Relaxed structures: Cs2LiYCl6

In Cs2LiYCl6, every Y atom was replaced by In, Sb or Lu. Each began in the structure of Cs2LiYCl6, and the atoms and the lattice relaxed within its symmetry.

Cs2LiYCl6 (Fm-3m), relaxed in HSE06 (VASP):
{"group": "Fm-3m", "cell": {"a": 10.548}, "sites": [["Cl", "24e", 0, 0, 0.2505], ["Cs", "8c", 0.25, 0.25, 0.25], ["Li", "4a", 0, 0, 0], ["Y", "4b", 0, 0, 0.5]]}

Cs2LiYCl6 (Fm-3m), relaxed in optB88-vdW (SIESTA):
{"group": "Fm-3m", "cell": {"a": 10.429}, "sites": [["Cl", "24e", 0, 0, 0.2478], ["Cs", "8c", 0.25, 0.25, 0.25], ["Li", "4a", 0, 0, 0], ["Y", "4b", 0, 0, 0.5]]}

Cs2LiInCl6 (Fm-3m), relaxed in HSE06 (VASP):
{"group": "Fm-3m", "cell": {"a": 10.401}, "sites": [["Cl", "24e", 0, 0, 0.2563], ["Cs", "8c", 0.25, 0.25, 0.25], ["In", "4b", 0, 0, 0.5], ["Li", "4a", 0, 0, 0]]}

Cs2LiInCl6 (Fm-3m), relaxed in optB88-vdW (SIESTA):
{"group": "Fm-3m", "cell": {"a": 10.332}, "sites": [["Cl", "24e", 0, 0, 0.2511], ["Cs", "8c", 0.25, 0.25, 0.25], ["In", "4b", 0, 0, 0.5], ["Li", "4a", 0, 0, 0]]}

Cs2LiSbCl6 (Fm-3m), relaxed in HSE06 (VASP):
{"group": "Fm-3m", "cell": {"a": 10.575}, "sites": [["Cl", "24e", 0, 0, 0.2495], ["Cs", "8c", 0.25, 0.25, 0.25], ["Li", "4a", 0, 0, 0], ["Sb", "4b", 0, 0, 0.5]]}

Cs2LiSbCl6 (Fm-3m), relaxed in LDA (Quantum ESPRESSO):
{"group": "Fm-3m", "cell": {"a": 10.173}, "sites": [["Cl", "24e", 0, 0, 0.2433], ["Cs", "8c", 0.25, 0.25, 0.25], ["Li", "4a", 0, 0, 0], ["Sb", "4b", 0, 0, 0.5]]}

Cs2LiSbCl6 (Fm-3m), relaxed in optB88-vdW (SIESTA):
{"group": "Fm-3m", "cell": {"a": 10.514}, "sites": [["Cl", "24e", 0, 0, 0.2444], ["Cs", "8c", 0.25, 0.25, 0.25], ["Li", "4a", 0, 0, 0], ["Sb", "4b", 0, 0, 0.5]]}

Cs2LiLuCl6 (Fm-3m), relaxed in HSE06 (VASP):
{"group": "Fm-3m", "cell": {"a": 10.491}, "sites": [["Cl", "24e", 0, 0, 0.2524], ["Cs", "8c", 0.25, 0.25, 0.25], ["Li", "4a", 0, 0, 0], ["Lu", "4b", 0, 0, 0.5]]}

Cs2LiLuCl6 (Fm-3m), relaxed in optB88-vdW (SIESTA):
{"group": "Fm-3m", "cell": {"a": 10.362}, "sites": [["Cl", "24e", 0, 0, 0.25], ["Cs", "8c", 0.25, 0.25, 0.25], ["Li", "4a", 0, 0, 0], ["Lu", "4b", 0, 0, 0.5]]}

Cs2LiSbCl6 (Fm-3m), held on the lattice of Cs2LiYCl6, relaxed in HSE06 (VASP):
{"group": "Fm-3m", "cell": {"a": 10.548}, "sites": [["Cl", "24e", 0, 0, 0.2491], ["Cs", "8c", 0.25, 0.25, 0.25], ["Li", "4a", 0, 0, 0], ["Sb", "4b", 0, 0, 0.5]]}

Cs2LiSbCl6 (Fm-3m), held on the lattice of Cs2LiYCl6, relaxed in PBEsol (VASP):
{"group": "Fm-3m", "cell": {"a": 10.356}, "sites": [["Cl", "24e", 0, 0, 0.2459], ["Cs", "8c", 0.25, 0.25, 0.25], ["Li", "4a", 0, 0, 0], ["Sb", "4b", 0, 0, 0.5]]}

Cs2LiSbCl6 (Fm-3m), held on the lattice of Cs2LiYCl6, relaxed in r2SCAN (VASP):
{"group": "Fm-3m", "cell": {"a": 10.475}, "sites": [["Cl", "24e", 0, 0, 0.2471], ["Cs", "8c", 0.25, 0.25, 0.25], ["Li", "4a", 0, 0, 0], ["Sb", "4b", 0, 0, 0.5]]}

Cs2LiSbCl6 (Fm-3m), held on the lattice of Cs2LiYCl6, relaxed in optB88-vdW (SIESTA):
{"group": "Fm-3m", "cell": {"a": 10.428}, "sites": [["Cl", "24e", 0, 0, 0.2433], ["Cs", "8c", 0.25, 0.25, 0.25], ["Li", "4a", 0, 0, 0], ["Sb", "4b", 0, 0, 0.5]]}
